Relaxed structures: TbOCl

In TbOCl, one O atom in 8 was replaced by N, F or P. All runs used one cell of 24 atoms, in which the atoms and the lattice relaxed.

TbOCl (P4/nmm), spin-polarized, relaxed in PBEsol:
{"group": "P4/nmm", "origin": 2, "cell": {"a": 3.876, "c": 6.606}, "sites": [["Cl", "2c", 0.25, 0.25, 0.6286], ["O", "2a", 0.25, 0.75, 0], ["Tb", "2c", 0.25, 0.25, 0.171]]}

TbOCl (P4/nmm), spin-polarized, relaxed in r2SCAN:
{"group": "P4/nmm", "origin": 2, "cell": {"a": 3.933, "c": 6.659}, "sites": [["Cl", "2c", 0.25, 0.25, 0.6289], ["O", "2a", 0.25, 0.75, 0], ["Tb", "2c", 0.25, 0.25, 0.169]]}

TbOCl (P4/nmm), spin-polarized, relaxed in HISS:
{"group": "P4/nmm", "origin": 2, "cell": {"a": 3.915, "c": 6.668}, "sites": [["Cl", "2c", 0.25, 0.25, 0.6295], ["O", "2a", 0.25, 0.75, 0], ["Tb", "2c", 0.25, 0.25, 0.1673]]}
